Relaxed structures: Cd2SSe

In Cd2SSe, one S atom in 9 (site 1 of 2) was replaced by P, Cl or Br. All runs used one cell of 36 atoms, in which the atoms and the lattice relaxed.

P substituting for S (site 1 of 2) in Cd2SSe (P-1), 1 in 9, relaxed in PBEsol:
36
Lattice="-1.7748 -3.8963 7.6235 8.5253 -5.8546 0.0173 8.5067 5.8274 0.0094" pbc="T T T"
Cd 11.19 -3.891 0.546
Cd 11.21 -0.053 0.547
Cd 2.78 -1.952 0.596
S 5.466 -1.979 1.271
S 5.509 1.849 1.32
S 13.927 0.036 1.381
Cd 8.045 -1.957 1.838
Cd 8.038 1.932 1.841
Cd 8.044 -5.851 1.85
Se 2.254 0.083 2.365
Se 10.74 -1.851 2.512
Se 10.649 2.056 2.522
Cd 4.959 -3.919 3.112
Cd 13.466 -1.967 3.096
Cd 4.948 -0.023 3.12
Se 7.619 -7.772 3.908
Se 7.734 -3.898 3.856
Se 7.64 -0.026 3.895
Cd 1.795 -1.938 4.538
Cd 10.313 -0.018 4.53
Cd 10.305 -3.982 4.58
Se 12.934 -3.845 5.035
Se 4.518 -2.022 4.987
Se 4.464 -5.829 5.111
Cd 7.246 -5.852 5.848
Cd 7.216 -1.953 5.838
Cd 7.223 1.933 5.833
P 10.024 -5.985 6.441
S 1.364 -4.025 6.389
S 9.845 -1.994 6.503
Cd 4.002 -0.019 7.049
Cd 4.039 -3.907 7.053
Cd 12.555 -1.975 7.06
S 6.672 -7.814 7.602
S 6.717 -3.925 7.589
S 6.528 0.028 7.579

P substituting for S (site 1 of 2) in Cd2SSe (P-1), 1 in 9, relaxed in r2SCAN:
36
Lattice="-1.7851 -3.9363 7.691 8.6072 -5.9098 0.0275 8.5962 5.8938 0.0221" pbc="T T T"
Cd 11.327 -3.934 0.574
Cd 2.786 -1.971 0.602
Cd 11.313 -0.022 0.59
S 5.515 -1.986 1.295
S 5.533 1.883 1.341
S 14.097 0.035 1.413
Cd 8.13 -5.908 1.873
Cd 8.125 -1.975 1.863
Cd 8.118 1.96 1.867
Se 2.257 0.032 2.41
Se 10.84 -1.946 2.546
Se 10.795 1.998 2.522
Cd 5.008 -3.947 3.153
Cd 13.604 -1.97 3.152
Cd 5.006 -0.011 3.156
Se 7.733 -7.879 3.933
Se 7.788 -3.935 3.925
Se 7.74 -0.032 3.936
Cd 10.414 -4.001 4.627
Cd 1.81 -1.943 4.583
Cd 10.429 -0.014 4.588
Se 4.517 -2.013 5.043
Se 4.509 -5.891 5.149
Se 13.09 -3.883 5.098
Cd 7.352 -5.909 5.91
Cd 7.296 -1.97 5.897
Cd 7.296 1.954 5.89
P 10.092 -5.955 6.541
S 1.383 -4.011 6.459
S 9.982 -1.962 6.553
Cd 4.092 -3.944 7.12
Cd 12.693 -1.98 7.141
Cd 4.042 -0.009 7.123
S 6.629 0.012 7.649
S 6.747 -7.884 7.679
S 6.769 -3.938 7.669

Cl substituting for S (site 1 of 2) in Cd2SSe (P-1), 1 in 9, relaxed in PBEsol:
36
Lattice="-1.7875 -3.9131 7.6198 8.5317 -5.8525 0.0185 8.537 5.8603 0.0062" pbc="T T T"
S 8.607 3.912 0.031
Cd 2.741 -1.945 0.593
Cd 11.235 0.095 0.609
Cd 11.201 -4.01 0.69
S 13.938 -0.012 1.231
S 5.412 1.963 1.234
S 5.404 -1.955 1.252
Cd 8.05 -5.851 1.848
Cd 8.051 -1.949 1.829
Cd 8.046 1.947 1.832
Se 10.827 -1.927 2.416
Se 10.794 1.958 2.523
Se 2.234 -0.036 2.62
Cd 4.963 -3.898 3.12
Cd 13.496 -1.954 3.126
Cd 4.946 -0.002 3.122
Se 7.649 -3.923 3.844
Se 7.643 -0.003 3.814
Se 7.642 -7.793 3.867
Cd 10.355 -3.774 4.422
Cd 1.805 -2.069 4.484
Cd 10.286 -0.001 4.507
Se 4.401 -5.856 5.09
Se 12.995 -3.915 5.136
Se 4.466 -1.938 5.138
Cd 7.067 -5.861 5.784
Cd 7.224 -1.959 5.812
Cd 7.222 1.955 5.808
Cl 9.866 -5.86 6.391
S 1.326 -3.872 6.421
S 9.871 -1.983 6.37
Cd 4.053 -3.907 7.058
Cd 12.589 -1.956 7.065
Cd 4.212 -0.003 7.087
S 6.767 -7.792 7.631
S 6.782 -3.932 7.61

Cl substituting for S (site 1 of 2) in Cd2SSe (P-1), 1 in 9, relaxed in r2SCAN:
36
Lattice="-1.8081 -3.9492 7.6905 8.621 -5.9127 0.0133 8.6271 5.9216 0.008" pbc="T T T"
S 8.688 3.952 0.029
Cd 2.766 -1.966 0.596
Cd 11.346 0.099 0.622
Cd 11.319 -4.05 0.694
S 14.087 -0.01 1.243
S 5.469 1.985 1.249
S 5.464 -1.972 1.264
Cd 8.136 -1.966 1.843
Cd 8.139 -5.91 1.866
Cd 8.133 1.968 1.854
Se 10.936 -1.949 2.443
Se 10.91 1.981 2.546
Se 2.263 -0.032 2.631
Cd 5.016 -3.936 3.149
Cd 13.638 -1.969 3.151
Cd 5 0 3.157
Se 7.723 -7.872 3.898
Se 7.733 -3.96 3.877
Se 7.727 0 3.853
Cd 10.463 -3.812 4.456
Cd 1.824 -2.088 4.513
Cd 10.396 0.003 4.549
Se 4.45 -5.914 5.136
Se 13.126 -3.951 5.178
Se 4.509 -1.957 5.185
Cd 7.133 -5.919 5.83
Cd 7.296 -1.978 5.86
Cd 7.295 1.981 5.86
Cl 9.97 -5.916 6.448
S 9.974 -1.999 6.432
S 1.34 -3.908 6.477
Cd 4.087 -3.941 7.12
Cd 12.715 -1.975 7.126
Cd 4.256 0.001 7.152
S 6.835 -7.871 7.696
S 6.85 -3.967 7.676

Br substituting for S (site 1 of 2) in Cd2SSe (P-1), 1 in 9, relaxed in PBEsol:
36
Lattice="-1.7921 -3.9205 7.6347 8.549 -5.8655 0.0164 8.5545 5.8735 0.0062" pbc="T T T"
S 8.631 3.918 0.033
Cd 2.756 -1.948 0.593
Cd 11.244 0.13 0.627
Cd 11.214 -4.05 0.717
S 13.975 -0.001 1.242
S 5.418 1.968 1.237
S 5.419 -1.951 1.251
Cd 8.064 -1.952 1.829
Cd 8.051 1.949 1.838
Cd 8.066 -5.863 1.856
Se 10.844 -1.922 2.425
Se 10.82 1.962 2.529
Se 2.243 -0.051 2.619
Cd 4.983 -3.904 3.122
Cd 13.524 -1.957 3.121
Cd 4.955 -0.003 3.131
Se 7.671 -3.926 3.849
Se 7.656 -0.002 3.824
Se 7.653 -7.814 3.862
Cd 10.387 -3.747 4.405
Cd 1.814 -2.113 4.477
Cd 10.294 -0.001 4.519
Se 4.398 -5.872 5.096
Se 13.029 -3.92 5.14
Se 4.487 -1.953 5.14
Cd 7.035 -5.874 5.785
Cd 7.241 -1.967 5.823
Cd 7.238 1.964 5.819
Br 9.899 -5.871 6.394
S 1.324 -3.89 6.428
S 9.889 -1.971 6.389
Cd 4.055 -3.91 7.071
Cd 12.613 -1.964 7.078
Cd 4.261 -0.002 7.108
S 6.771 -7.814 7.646
S 6.781 -3.933 7.63

Br substituting for S (site 1 of 2) in Cd2SSe (P-1), 1 in 9, relaxed in r2SCAN:
36
Lattice="-1.8125 -3.9563 7.705 8.6365 -5.9249 0.0113 8.6425 5.9335 0.0074" pbc="T T T"
S 8.714 3.963 0.033
Cd 2.781 -1.967 0.596
Cd 11.358 0.133 0.642
Cd 11.33 -4.09 0.719
S 14.117 -0.003 1.249
S 5.473 -1.97 1.259
S 5.473 1.991 1.253
Cd 8.149 -1.969 1.842
Cd 8.152 -5.922 1.874
Cd 8.137 1.97 1.859
Se 10.948 -1.944 2.453
Se 2.273 -0.039 2.634
Se 10.938 1.986 2.552
Cd 13.662 -1.975 3.148
Cd 5.036 -3.942 3.152
Cd 5.011 -0.003 3.166
Se 7.735 -7.898 3.89
Se 7.744 -3.969 3.877
Se 7.737 -0.006 3.859
Cd 10.493 -3.783 4.439
Cd 1.832 -2.129 4.504
Cd 10.402 0.003 4.563
Se 4.448 -5.933 5.142
Se 13.163 -3.956 5.182
Se 4.527 -1.97 5.192
Cd 7.099 -5.93 5.83
Cd 7.311 -1.985 5.87
Cd 7.308 1.989 5.869
S 9.988 -1.993 6.445
Br 9.994 -5.926 6.45
S 1.338 -3.93 6.481
Cd 4.091 -3.944 7.134
Cd 12.737 -1.983 7.139
Cd 4.304 0.002 7.173
S 6.838 -7.886 7.712
S 6.847 -3.959 7.698
